Computed properties of CaAgZnSi2 (C2)

CaAgZnSi2 was built from CaAgZnSi2 (I-4m2) by rearranging the Zn and Ag atoms into a pattern of space group C2.

Structure relaxed by r2SCAN in our DFT code. Relaxed separately: PBEsol (our DFT code) and the machine-learned potential SevenNet-l3i5.

Computing times, on virtual CPUs of a shared AMD EPYC server
Method | k-points | One run
r2SCAN (our DFT code) | 6×6×6 | 3.4 min on 2 CPUs
r2SCAN (GPAW) | 6×6×6 | not given
PBEsol (our DFT code) | 6×6×6 | 3.3 min on 1 CPU
SCAN+rVV10 (VASP) | 6×6×6 | not given
r2SCAN+SOC (our DFT code) | 6×6×6 | 3.2 min on 6 CPUs
HSE06 (our DFT code) | 6×6×6 | 4.6 min on 12 CPUs
SevenNet-l3i5 | n/a | under 1 s on 1 CPU
One run is the wall time to compute the 15-atom cell from scratch, at fixed geometry with those k-points, plus any analysis of its bands, orbitals and charges, which differs between methods.

The density of states is a broadened average over interpolated bands, and can be 20% or more from the value at the Fermi level itself. The k-mesh alone can make changes of about 3% in the density of states, so its trend here is hardly resolved.

The crystal is monoclinic (C2). Its primitive cell in extended XYZ format, in Å:
15
Lattice="-4.2003 -4.2003 -0.0064 2.1041 2.1041 5.2389 -8.3819 4.1816 -0.0032" pbc="T T T"
Si -8.331 4.185 4.064
Si -4.177 -0.037 4.087
Si -4.228 4.245 4.079
Si -6.341 2.132 1.154
Si -10.481 2.035 1.162
Si -6.259 -2.119 1.139
Ca -4.206 -4.194 -0.006
Ca -4.198 -0.002 -0.003
Ca -8.378 -0.022 -0.006
Zn -8.401 2.105 2.613
Zn -4.197 -2.099 2.613
Zn -6.268 4.172 2.616
Ag -4.199 2.103 2.616
Ag -2.066 -0.03 2.616
Ag -6.3 0.004 2.613

Method | Formation energy (eV/atom) | Volume per atom (Å³) | Bulk modulus (GPa) | Density of states within 0.4 eV of E_F (states/eV per atom)
r2SCAN | −0.340 | 18.42 | n/a | 0.20
PBEsol | −0.363 | 17.96 | n/a | 0.21
SevenNet-l3i5 | −0.313 | 18.69 | 72 | n/a

It has no band gap in r2SCAN. It has none in HSE06 either.

At 0 K, SevenNet-l3i5 finds no imaginary vibration in a supercell of 60 atoms.